Relaxed structures: Y2S2Te

In Y2S2Te, every S atom was replaced by O or Se. Each began in the structure of Y2S2Te, and the atoms and the lattice relaxed within its symmetry.

Y2S2Te (P-3m1), relaxed in LDA (VASP):
{"group": "P-3m1", "cell": {"a": 4.396, "c": 7.469}, "sites": [["S", "2d", "1/3", "2/3", 0.634], ["Te", "1a", 0, 0, 0], ["Y", "2d", "1/3", "2/3", 0.267]]}

Y2S2Te (P-3m1), relaxed in r2SCAN-L (VASP):
{"group": "P-3m1", "cell": {"a": 4.462, "c": 7.641}, "sites": [["S", "2d", "1/3", "2/3", 0.6342], ["Te", "1a", 0, 0, 0], ["Y", "2d", "1/3", "2/3", 0.2684]]}

Y2O2Te (P-3m1), relaxed in PBEsol (Quantum ESPRESSO):
{"group": "P-3m1", "cell": {"a": 3.86, "c": 7.144}, "sites": [["O", "2d", "1/3", "2/3", 0.6197], ["Te", "1a", 0, 0, 0], ["Y", "2d", "1/3", "2/3", 0.3052]]}

Y2O2Te (P-3m1), relaxed in LDA (VASP):
{"group": "P-3m1", "cell": {"a": 3.829, "c": 7.094}, "sites": [["O", "2d", "1/3", "2/3", 0.62], ["Te", "1a", 0, 0, 0], ["Y", "2d", "1/3", "2/3", 0.305]]}

Y2O2Te (P-3m1), relaxed in r2SCAN-L (VASP):
{"group": "P-3m1", "cell": {"a": 3.898, "c": 7.187}, "sites": [["O", "2d", "1/3", "2/3", 0.6193], ["Te", "1a", 0, 0, 0], ["Y", "2d", "1/3", "2/3", 0.3051]]}

Y2O2Te (P-3m1), relaxed in HSE06 (VASP):
{"group": "P-3m1", "cell": {"a": 3.888, "c": 7.186}, "sites": [["O", "2d", "1/3", "2/3", 0.6189], ["Te", "1a", 0, 0, 0], ["Y", "2d", "1/3", "2/3", 0.3058]]}

Y2Se2Te (P-3m1), relaxed in PBEsol (Quantum ESPRESSO):
{"group": "P-3m1", "cell": {"a": 4.558, "c": 7.73}, "sites": [["Se", "2d", "1/3", "2/3", 0.6339], ["Te", "1a", 0, 0, 0], ["Y", "2d", "1/3", "2/3", 0.2538]]}

Y2Se2Te (P-3m1), relaxed in LDA (VASP):
{"group": "P-3m1", "cell": {"a": 4.523, "c": 7.67}, "sites": [["Se", "2d", "1/3", "2/3", 0.6333], ["Te", "1a", 0, 0, 0], ["Y", "2d", "1/3", "2/3", 0.2531]]}

Y2Se2Te (P-3m1), relaxed in r2SCAN-L (VASP):
{"group": "P-3m1", "cell": {"a": 4.597, "c": 7.868}, "sites": [["Se", "2d", "1/3", "2/3", 0.6351], ["Te", "1a", 0, 0, 0], ["Y", "2d", "1/3", "2/3", 0.2553]]}

Y2Se2Te (P-3m1), relaxed in HSE06 (VASP):
{"group": "P-3m1", "cell": {"a": 4.604, "c": 7.83}, "sites": [["Se", "2d", "1/3", "2/3", 0.6354], ["Te", "1a", 0, 0, 0], ["Y", "2d", "1/3", "2/3", 0.2562]]}

Y2Se2Te (P-3m1), held on the lattice of Y2S2Te, relaxed in r2SCAN (VASP):
{"group": "P-3m1", "cell": {"a": 4.477, "c": 7.67}, "sites": [["Se", "2d", "1/3", "2/3", 0.6331], ["Te", "1a", 0, 0, 0], ["Y", "2d", "1/3", "2/3", 0.2504]]}

Y2Se2Te (P-3m1), held on the lattice of Y2S2Te, relaxed in PBEsol (Quantum ESPRESSO):
{"group": "P-3m1", "cell": {"a": 4.43, "c": 7.532}, "sites": [["Se", "2d", "1/3", "2/3", 0.6312], ["Te", "1a", 0, 0, 0], ["Y", "2d", "1/3", "2/3", 0.2478]]}

Y2Se2Te (P-3m1), held on the lattice of Y2S2Te, relaxed in LDA (VASP):
{"group": "P-3m1", "cell": {"a": 4.396, "c": 7.469}, "sites": [["Se", "2d", "1/3", "2/3", 0.6306], ["Te", "1a", 0, 0, 0], ["Y", "2d", "1/3", "2/3", 0.247]]}

Y2Se2Te (P-3m1), held on the lattice of Y2S2Te, relaxed in r2SCAN-L (VASP):
{"group": "P-3m1", "cell": {"a": 4.462, "c": 7.641}, "sites": [["Se", "2d", "1/3", "2/3", 0.6328], ["Te", "1a", 0, 0, 0], ["Y", "2d", "1/3", "2/3", 0.2495]]}

Y2Se2Te (P-3m1), held on the lattice of Y2S2Te, relaxed in HSE06 (VASP):
{"group": "P-3m1", "cell": {"a": 4.468, "c": 7.624}, "sites": [["Se", "2d", "1/3", "2/3", 0.633], ["Te", "1a", 0, 0, 0], ["Y", "2d", "1/3", "2/3", 0.2504]]}
